Relaxed structures: WMo3SeTe7

Biaxial strain was applied to WMo3SeTe7 in the (001) plane. Positive strain is tensile. Indices refer to the conventional cell of the ordered crystal (Pm). The atoms and the rest of the lattice relaxed, so that the only stress is the imposed one.

WMo3SeTe7 (Pm), relaxed in r2SCAN+D3(BJ) (VASP):
{"group": "Pm", "cell": {"a": 6.24, "b": 3.468, "c": 13.973, "beta": 91.69}, "sites": [["Mo", "1a", 0.6673, 0, 0.497], ["Mo", "1b", 0.3084, 0.5, 0.5116], ["Mo", "1b", 0.8275, 0.5, 0.9865], ["Se", "1b", 0.4263, 0.5, 0.9042], ["Te", "1a", 0.0534, 0, 0.3989], ["Te", "1a", 0.4193, 0, 0.6527], ["Te", "1a", 0.5942, 0, 0.1019], ["Te", "1a", 0.9223, 0, 0.8456], ["Te", "1b", 0.1025, 0.5, 0.1394], ["Te", "1b", 0.5577, 0.5, 0.3565], ["Te", "1b", 0.922, 0.5, 0.6071], ["W", "1a", 0.1992, 0, 0.9987]]}

WMo3SeTe7 (Pm), relaxed in rev-vdW-DF2 (VASP):
{"group": "Pm", "cell": {"a": 6.256, "b": 3.471, "c": 13.862, "beta": 91.68}, "sites": [["Mo", "1a", 0.6664, 0, 0.4974], ["Mo", "1b", 0.3092, 0.5, 0.5123], ["Mo", "1b", 0.8275, 0.5, 0.9857], ["Se", "1b", 0.4276, 0.5, 0.9027], ["Te", "1a", 0.0533, 0, 0.3984], ["Te", "1a", 0.4204, 0, 0.656], ["Te", "1a", 0.5943, 0, 0.1025], ["Te", "1a", 0.9228, 0, 0.8424], ["Te", "1b", 0.1008, 0.5, 0.1418], ["Te", "1b", 0.5568, 0.5, 0.3542], ["Te", "1b", 0.9223, 0.5, 0.6082], ["W", "1a", 0.1986, 0, 0.9985]]}

WMo3SeTe7 (Pm), +0.8% biaxial strain in the (001) plane, relaxed in r2SCAN+D3(BJ) (VASP):
{"group": "Pm", "cell": {"a": 6.29, "b": 3.495, "c": 13.798, "beta": 91.85}, "sites": [["Mo", "1a", 0.6688, 0, 0.4981], ["Mo", "1b", 0.3106, 0.5, 0.5124], ["Mo", "1b", 0.8256, 0.5, 0.9855], ["Se", "1b", 0.4237, 0.5, 0.9035], ["Te", "1a", 0.0551, 0, 0.3998], ["Te", "1a", 0.4214, 0, 0.6547], ["Te", "1a", 0.5931, 0, 0.1013], ["Te", "1a", 0.9199, 0, 0.8437], ["Te", "1b", 0.1013, 0.5, 0.1396], ["Te", "1b", 0.559, 0.5, 0.3563], ["Te", "1b", 0.9241, 0.5, 0.6075], ["W", "1a", 0.1975, 0, 0.9977]]}

WMo3SeTe7 (Pm), +0.8% biaxial strain in the (001) plane, relaxed in rev-vdW-DF2 (VASP):
{"group": "Pm", "cell": {"a": 6.306, "b": 3.499, "c": 13.703, "beta": 91.66}, "sites": [["Mo", "1a", 0.667, 0, 0.4978], ["Mo", "1b", 0.3102, 0.5, 0.5126], ["Mo", "1b", 0.8265, 0.5, 0.9853], ["Se", "1b", 0.4267, 0.5, 0.9025], ["Te", "1a", 0.0548, 0, 0.399], ["Te", "1a", 0.4205, 0, 0.6573], ["Te", "1a", 0.5935, 0, 0.1022], ["Te", "1a", 0.9223, 0, 0.8413], ["Te", "1b", 0.0997, 0.5, 0.1422], ["Te", "1b", 0.5582, 0.5, 0.3536], ["Te", "1b", 0.9226, 0.5, 0.608], ["W", "1a", 0.1981, 0, 0.9981]]}

WMo3SeTe7 (Pm), +1.6% biaxial strain in the (001) plane, relaxed in r2SCAN+D3(BJ) (VASP):
{"group": "Pm", "cell": {"a": 6.34, "b": 3.523, "c": 13.662, "beta": 91.96}, "sites": [["Mo", "1a", 0.6679, 0, 0.4982], ["Mo", "1b", 0.3103, 0.5, 0.5126], ["Mo", "1b", 0.826, 0.5, 0.9854], ["Se", "1b", 0.4234, 0.5, 0.9034], ["Te", "1a", 0.0545, 0, 0.4001], ["Te", "1a", 0.4211, 0, 0.6556], ["Te", "1a", 0.5943, 0, 0.1012], ["Te", "1a", 0.9201, 0, 0.843], ["Te", "1b", 0.1022, 0.5, 0.14], ["Te", "1b", 0.5582, 0.5, 0.3557], ["Te", "1b", 0.9237, 0.5, 0.6072], ["W", "1a", 0.1984, 0, 0.9976]]}

WMo3SeTe7 (Pm), +1.6% biaxial strain in the (001) plane, relaxed in rev-vdW-DF2 (VASP):
{"group": "Pm", "cell": {"a": 6.356, "b": 3.526, "c": 13.577, "beta": 91.93}, "sites": [["Mo", "1a", 0.6674, 0, 0.4976], ["Mo", "1b", 0.3109, 0.5, 0.5124], ["Mo", "1b", 0.8257, 0.5, 0.9855], ["Se", "1b", 0.4245, 0.5, 0.9028], ["Te", "1a", 0.0547, 0, 0.399], ["Te", "1a", 0.4221, 0, 0.6577], ["Te", "1a", 0.5942, 0, 0.1023], ["Te", "1a", 0.9205, 0, 0.8409], ["Te", "1b", 0.1004, 0.5, 0.143], ["Te", "1b", 0.5577, 0.5, 0.3528], ["Te", "1b", 0.924, 0.5, 0.6076], ["W", "1a", 0.1979, 0, 0.9983]]}

WMo3SeTe7 (Pm), +2.4% biaxial strain in the (001) plane, relaxed in r2SCAN+D3(BJ) (VASP):
{"group": "Pm", "cell": {"a": 6.39, "b": 3.551, "c": 13.543, "beta": 92.05}, "sites": [["Mo", "1a", 0.6672, 0, 0.498], ["Mo", "1b", 0.3098, 0.5, 0.5123], ["Mo", "1b", 0.8264, 0.5, 0.9856], ["Se", "1b", 0.4229, 0.5, 0.9037], ["Te", "1a", 0.0541, 0, 0.4002], ["Te", "1a", 0.4207, 0, 0.6559], ["Te", "1a", 0.5954, 0, 0.1012], ["Te", "1a", 0.9204, 0, 0.8428], ["Te", "1b", 0.1031, 0.5, 0.1407], ["Te", "1b", 0.5575, 0.5, 0.3549], ["Te", "1b", 0.9231, 0.5, 0.6067], ["W", "1a", 0.1994, 0, 0.9978]]}

WMo3SeTe7 (Pm), +2.4% biaxial strain in the (001) plane, relaxed in rev-vdW-DF2 (VASP):
{"group": "Pm", "cell": {"a": 6.406, "b": 3.554, "c": 13.456, "beta": 92.07}, "sites": [["Mo", "1a", 0.6673, 0, 0.497], ["Mo", "1b", 0.3107, 0.5, 0.5117], ["Mo", "1b", 0.8257, 0.5, 0.9862], ["Se", "1b", 0.4234, 0.5, 0.9033], ["Te", "1a", 0.0544, 0, 0.3988], ["Te", "1a", 0.4223, 0, 0.6576], ["Te", "1a", 0.5951, 0, 0.1026], ["Te", "1a", 0.9202, 0, 0.8411], ["Te", "1b", 0.1011, 0.5, 0.1441], ["Te", "1b", 0.5572, 0.5, 0.3517], ["Te", "1b", 0.9241, 0.5, 0.6069], ["W", "1a", 0.1985, 0, 0.999]]}

WMo3SeTe7 (Pm), +2.4% biaxial strain in the (001) plane, other dimensions held, relaxed in r2SCAN+D3(BJ) (VASP):
{"group": "Pm", "cell": {"a": 6.39, "b": 3.551, "c": 13.972, "beta": 91.68}, "sites": [["Mo", "1a", 0.6689, 0, 0.4989], ["Mo", "1b", 0.3111, 0.5, 0.5131], ["Mo", "1b", 0.8258, 0.5, 0.985], ["Se", "1b", 0.4223, 0.5, 0.9053], ["Te", "1a", 0.0571, 0, 0.4032], ["Te", "1a", 0.4202, 0, 0.6522], ["Te", "1a", 0.5925, 0, 0.098], ["Te", "1a", 0.9206, 0, 0.8461], ["Te", "1b", 0.1008, 0.5, 0.1357], ["Te", "1b", 0.5605, 0.5, 0.36], ["Te", "1b", 0.9228, 0.5, 0.6057], ["W", "1a", 0.1976, 0, 0.9967]]}

WMo3SeTe7 (Pm), +2.4% biaxial strain in the (001) plane, other dimensions held, relaxed in rev-vdW-DF2 (VASP):
{"group": "Pm", "cell": {"a": 6.406, "b": 3.554, "c": 13.863, "beta": 91.72}, "sites": [["Mo", "1a", 0.6678, 0, 0.4988], ["Mo", "1b", 0.3113, 0.5, 0.5134], ["Mo", "1b", 0.8258, 0.5, 0.9847], ["Se", "1b", 0.4239, 0.5, 0.9041], ["Te", "1a", 0.0565, 0, 0.4024], ["Te", "1a", 0.4209, 0, 0.655], ["Te", "1a", 0.5931, 0, 0.099], ["Te", "1a", 0.9212, 0, 0.8434], ["Te", "1b", 0.0998, 0.5, 0.1383], ["Te", "1b", 0.5591, 0.5, 0.3575], ["Te", "1b", 0.9229, 0.5, 0.6065], ["W", "1a", 0.1977, 0, 0.9969]]}
